Relaxed structures: SiGe

In SiGe, a fraction x of the Ge atoms was replaced by C. Every composition used one cell of 8 atoms with 4 of these sites, and the atoms and the lattice relaxed.

Si4Ge3C (Pm), relaxed in PBE (VASP):
{"group": "Pm", "cell": {"a": 6.484, "b": 3.735, "c": 6.565, "beta": 109.29}, "sites": [["C", "1a", 0.7448, 0, 0.3695], ["Ge", "1a", 0.8645, 0, 0.7115], ["Ge", "1b", 0.3679, 0.5, 0.7428], ["Ge", "1b", 0.7531, 0.5, 0.8848], ["Si", "1a", 0.2519, 0, 0.8847], ["Si", "1a", 0.4157, 0, 0.2646], ["Si", "1b", 0.2489, 0.5, 0.3669], ["Si", "1b", 0.8532, 0.5, 0.2752]]}

Si2GeC (Ama2), relaxed in PBE (VASP):
{"group": "Ama2", "cell": {"a": 3.412, "b": 10.186, "c": 7.218}, "sites": [["C", "4b", 0.25, 0.189, 0.4447], ["Ge", "4b", 0.25, 0.0822, 0.2095], ["Si", "4b", 0.25, 0.0769, 0.6617], ["Si", "4b", 0.25, 0.2114, 0.9341]]}

Si4GeC3 (Pm), relaxed in PBE (VASP):
{"group": "Pm", "cell": {"a": 5.832, "b": 3.234, "c": 5.97, "beta": 109.23}, "sites": [["C", "1a", 0.7665, 0, 0.4171], ["C", "1a", 0.867, 0, 0.7058], ["C", "1b", 0.3627, 0.5, 0.7447], ["Ge", "1b", 0.7377, 0.5, 0.8453], ["Si", "1a", 0.2342, 0, 0.8367], ["Si", "1a", 0.422, 0, 0.2546], ["Si", "1b", 0.2581, 0.5, 0.4153], ["Si", "1b", 0.8517, 0.5, 0.2805]]}

SiC (Ama2), relaxed in PBE (VASP):
{"group": "Ama2", "cell": {"a": 2.926, "b": 9.137, "c": 6.791}, "sites": [["C", "4b", 0.25, 0.0516, 0.2263], ["C", "4b", 0.25, 0.1595, 0.4048], ["Si", "4b", 0.25, 0.0934, 0.6638], ["Si", "4b", 0.25, 0.2122, 0.9551]]}
